Relaxed structures: HInO2

Films of HInO2 with (100) faces were cut to different thicknesses. Each has the bulk's composition, and bare surfaces. The in-plane lattice was held at the bulk's, and all atoms relaxed.

The (100) surface of HInO2 (Pmn21), 4.9 Å film, relaxed in PBEsol (VASP):
12
Lattice="4.5548 0 0 0 5.2946 0 0 0 16.2931" pbc="T T F"
H 3.588 0.169 6.376
O 4.349 0.89 6.465
O 2.448 4.44 6.456
In 3.352 2.665 6.622
O 2.05 1.865 8.147
H 1.051 2.629 8.147
O 0.165 3.373 8.147
In 1.254 5.211 8.147
In 3.352 2.665 9.671
O 4.349 0.89 9.828
O 2.448 4.44 9.837
H 3.588 0.169 9.917

The (100) surface of HInO2 (Pmn21), 6.6 Å film, relaxed in PBEsol (VASP):
16
Lattice="4.5548 0 0 0 5.2946 0 0 0 17.9397" pbc="T T F"
H 3.601 0.161 6.304
O 4.361 0.895 6.418
O 2.512 4.43 6.384
In 3.375 2.665 6.849
In 1.222 5.262 7.86
O 2.1 1.866 8.3
H 1.026 2.697 8.338
O 0.17 3.392 8.31
H 3.529 0.05 9.602
O 4.385 0.744 9.63
O 2.455 4.513 9.639
In 3.333 2.615 10.08
In 1.179 0.018 11.091
O 0.193 3.542 11.522
O 2.043 1.783 11.556
H 0.954 2.809 11.636

The (100) surface of HInO2 (Pmn21), 8.2 Å film, relaxed in PBEsol (VASP):
20
Lattice="4.5548 0 0 0 5.2946 0 0 0 19.5862" pbc="T T F"
H 3.586 0.172 6.364
O 2.459 4.46 6.439
O 4.354 0.893 6.461
In 3.352 2.677 6.68
In 1.218 5.254 8.049
O 2.088 1.899 8.187
H 1.024 2.674 8.21
O 0.14 3.364 8.197
H 3.597 0.079 9.793
O 4.456 0.709 9.793
In 3.346 2.641 9.793
O 2.374 4.557 9.793
O 2.088 1.899 11.399
H 1.024 2.674 11.376
O 0.14 3.364 11.389
In 1.218 5.254 11.538
In 3.352 2.677 12.906
O 4.354 0.893 13.125
O 2.459 4.46 13.147
H 3.586 0.172 13.222

The (100) surface of HInO2 (Pmn21), 9.9 Å film, relaxed in PBEsol (VASP):
24
Lattice="4.5548 0 0 0 5.2946 0 0 0 21.2328" pbc="T T F"
H 3.605 0.171 6.338
O 4.371 0.897 6.447
O 2.494 4.452 6.411
In 3.376 2.678 6.772
In 1.229 5.266 7.955
O 2.112 1.898 8.259
H 1.036 2.689 8.293
O 0.159 3.374 8.275
H 3.581 0.071 9.686
O 4.45 0.712 9.699
O 2.409 4.56 9.703
In 3.354 2.639 9.937
In 1.201 5.286 11.296
O 2.146 1.913 11.53
H 0.974 2.718 11.546
O 0.105 3.359 11.534
H 3.519 0.042 12.94
O 4.396 0.727 12.958
O 2.443 4.545 12.974
In 3.325 2.618 13.278
In 1.178 0.031 14.461
O 2.061 1.805 14.822
O 0.184 3.545 14.786
H 0.95 2.819 14.895
